Relaxed structures: Hf5Mo5Ge6

One point defect at a time was put into Hf5Mo5Ge6: Mo vacancy (13-fold site); Mo-on-Hf antisite (8-fold site). The perfect cell has 32 atoms. Its lattice was held, and the atoms relaxed.

Hf5Mo5Ge6 (P321), relaxed in r2SCAN:
{"group": "P321", "cell": {"a": 7.724, "c": 5.293}, "sites": [["Ge", "3e", 0, 0.3754, 0], ["Ge", "3f", 0, 0.5997, 0.5], ["Hf", "2d", "1/3", "2/3", 0.2369], ["Hf", "3f", 0, 0.2336, 0.5], ["Mo", "2d", "1/3", "2/3", 0.736], ["Mo", "3e", 0, 0.7229, 0]]}

Hf5Mo5Ge6 (P321), relaxed in PBEsol:
{"group": "P321", "cell": {"a": 7.671, "c": 5.259}, "sites": [["Ge", "3e", 0, 0.3773, 0], ["Ge", "3f", 0, 0.5993, 0.5], ["Hf", "2d", "1/3", "2/3", 0.2389], ["Hf", "3f", 0, 0.2332, 0.5], ["Mo", "2d", "1/3", "2/3", 0.7379], ["Mo", "3e", 0, 0.7254, 0]]}

Hf5Mo5Ge6 (P321), relaxed in r2SCAN+SOC:
{"group": "P321", "cell": {"a": 7.72, "c": 5.293}, "sites": [["Ge", "3e", 0, 0.6243, 0], ["Ge", "3f", 0, 0.4002, 0.5], ["Hf", "2d", "1/3", "2/3", 0.7629], ["Hf", "3f", 0, 0.7661, 0.5], ["Mo", "2d", "1/3", "2/3", 0.264], ["Mo", "3e", 0, 0.2768, 0]]}

A neutral Mo vacancy (13-fold site) in Hf5Mo5Ge6 (P321), 32-atom cell, relaxed in r2SCAN:
{"group": "C2", "cell": {"a": 13.379, "b": 7.724, "c": 10.587, "beta": 90.0}, "sites": [["Ge", "2a", 0, 0.3837, 0], ["Ge", "2b", 0, 0.3683, 0.5], ["Ge", "4c", 0.0007, 0.6054, 0.2505], ["Ge", "4c", 0.1776, 0.8144, 0.0018], ["Ge", "4c", 0.1898, 0.806, 0.4996], ["Ge", "4c", 0.1978, 0.1994, 0.7511], ["Ge", "4c", 0.2004, 0.2006, 0.2511], ["Hf", "4c", 0.0011, 0.2371, 0.2426], ["Hf", "4c", 0.1186, 0.8808, 0.7449], ["Hf", "4c", 0.1204, 0.8825, 0.2553], ["Hf", "4c", 0.1652, 0.4977, 0.619], ["Hf", "4c", 0.1689, 0.5009, 0.1192], ["Mo", "2b", 0, 0.7176, 0.5], ["Mo", "4c", 0.1382, 0.1294, 0.4986], ["Mo", "4c", 0.1388, 0.1459, 0.0043], ["Mo", "4c", 0.1665, 0.5017, 0.8692], ["Mo", "4c", 0.1669, 0.5009, 0.3689]]}

A neutral Mo vacancy (13-fold site) in Hf5Mo5Ge6 (P321), 32-atom cell, relaxed in PBEsol:
{"group": "C2", "cell": {"a": 13.287, "b": 7.671, "c": 10.518, "beta": 90.0}, "sites": [["Ge", "2a", 0, 0.3878, 0], ["Ge", "2b", 0, 0.371, 0.5], ["Ge", "4c", 0.0008, 0.6035, 0.2494], ["Ge", "4c", 0.1767, 0.8136, 0.0014], ["Ge", "4c", 0.1908, 0.8053, 0.4999], ["Ge", "4c", 0.1979, 0.1994, 0.7511], ["Ge", "4c", 0.2008, 0.2006, 0.2514], ["Hf", "4c", 0.0013, 0.2365, 0.2424], ["Hf", "4c", 0.1179, 0.8812, 0.7446], ["Hf", "4c", 0.1201, 0.8825, 0.256], ["Hf", "4c", 0.1652, 0.4976, 0.62], ["Hf", "4c", 0.1696, 0.5002, 0.1199], ["Mo", "2b", 0, 0.7204, 0.5], ["Mo", "4c", 0.1367, 0.1284, 0.4986], ["Mo", "4c", 0.1384, 0.1468, 0.0044], ["Mo", "4c", 0.1672, 0.5008, 0.3696], ["Mo", "4c", 0.1675, 0.5011, 0.8704]]}

A neutral Mo vacancy (13-fold site) in Hf5Mo5Ge6 (P321), 32-atom cell, relaxed in r2SCAN+SOC:
{"group": "C2", "cell": {"a": 13.371, "b": 7.72, "c": 10.585, "beta": 90.0}, "sites": [["Ge", "2a", 0, 0.6166, 0], ["Ge", "2b", 0, 0.6313, 0.5], ["Ge", "4c", 0.0007, 0.3945, 0.7496], ["Ge", "4c", 0.1775, 0.1859, 0.9982], ["Ge", "4c", 0.1898, 0.1939, 0.5005], ["Ge", "4c", 0.1979, 0.8005, 0.2489], ["Ge", "4c", 0.2002, 0.7996, 0.749], ["Hf", "4c", 0.001, 0.7626, 0.757], ["Hf", "4c", 0.1188, 0.1191, 0.255], ["Hf", "4c", 0.1203, 0.1177, 0.745], ["Hf", "4c", 0.1653, 0.5021, 0.381], ["Hf", "4c", 0.1689, 0.4992, 0.8808], ["Mo", "2b", 0, 0.2821, 0.5], ["Mo", "4c", 0.138, 0.8704, 0.5012], ["Mo", "4c", 0.1388, 0.8544, 0.996], ["Mo", "4c", 0.1666, 0.4983, 0.1308], ["Mo", "4c", 0.1669, 0.4993, 0.6312]]}

A neutral Mo-on-Hf antisite (8-fold site) in Hf5Mo5Ge6 (P321), 32-atom cell, relaxed in r2SCAN:
{"group": "P3", "cell": {"a": 7.724, "c": 10.587}, "sites": [["Ge", "3d", 0.3326, 0.2903, 0.0002], ["Ge", "3d", 0.3336, 0.0672, 0.75], ["Ge", "3d", 0.3337, 0.0677, 0.2555], ["Ge", "3d", 0.3394, 0.2895, 0.4953], ["Hf", "1a", 0, 0, 0.1192], ["Hf", "1a", 0, 0, 0.6168], ["Hf", "1c", "2/3", "1/3", 0.8823], ["Hf", "3d", 0.0981, 0.6657, 0.2496], ["Hf", "3d", 0.099, 0.6665, 0.749], ["Mo", "1a", 0, 0, 0.3691], ["Mo", "1a", 0, 0, 0.867], ["Mo", "1c", "2/3", "1/3", 0.1367], ["Mo", "1c", "2/3", "1/3", 0.3774], ["Mo", "1c", "2/3", "1/3", 0.6264], ["Mo", "3d", 0.0555, 0.3905, 0.0004], ["Mo", "3d", 0.062, 0.3906, 0.5017]]}

A neutral Mo-on-Hf antisite (8-fold site) in Hf5Mo5Ge6 (P321), 32-atom cell, relaxed in PBEsol:
{"group": "P3", "cell": {"a": 7.671, "c": 10.518}, "sites": [["Ge", "3d", 0.3325, 0.2884, 0.0002], ["Ge", "3d", 0.3337, 0.0676, 0.7498], ["Ge", "3d", 0.3344, 0.0687, 0.2553], ["Ge", "3d", 0.3395, 0.2878, 0.4956], ["Hf", "1a", 0, 0, 0.1204], ["Hf", "1a", 0, 0, 0.6178], ["Hf", "1c", "2/3", "1/3", 0.8815], ["Hf", "3d", 0.0991, 0.6661, 0.2497], ["Hf", "3d", 0.0994, 0.6666, 0.749], ["Mo", "1a", 0, 0, 0.3702], ["Mo", "1a", 0, 0, 0.8684], ["Mo", "1c", "2/3", "1/3", 0.1351], ["Mo", "1c", "2/3", "1/3", 0.3771], ["Mo", "1c", "2/3", "1/3", 0.626], ["Mo", "3d", 0.0579, 0.393, 0.0006], ["Mo", "3d", 0.0653, 0.3936, 0.5011]]}

A neutral Mo-on-Hf antisite (8-fold site) in Hf5Mo5Ge6 (P321), 32-atom cell, relaxed in r2SCAN+SOC:
{"group": "P3", "cell": {"a": 7.72, "c": 10.585}, "sites": [["Ge", "3d", 0.0003, 0.4004, 0.7501], ["Ge", "3d", 0.0003, 0.4009, 0.2556], ["Ge", "3d", 0.0058, 0.6222, 0.4951], ["Ge", "3d", 0.3768, 0.3759, 0], ["Hf", "1b", "1/3", "2/3", 0.8821], ["Hf", "1c", "2/3", "1/3", 0.1193], ["Hf", "1c", "2/3", "1/3", 0.6169], ["Hf", "3d", 0.0001, 0.7655, 0.7487], ["Hf", "3d", 0.001, 0.7655, 0.2495], ["Mo", "1b", "1/3", "2/3", 0.1363], ["Mo", "1b", "1/3", "2/3", 0.3771], ["Mo", "1b", "1/3", "2/3", 0.6264], ["Mo", "1c", "2/3", "1/3", 0.369], ["Mo", "1c", "2/3", "1/3", 0.867], ["Mo", "3d", 0.0017, 0.2775, 0.0009], ["Mo", "3d", 0.2752, 0.0045, 0.5022]]}
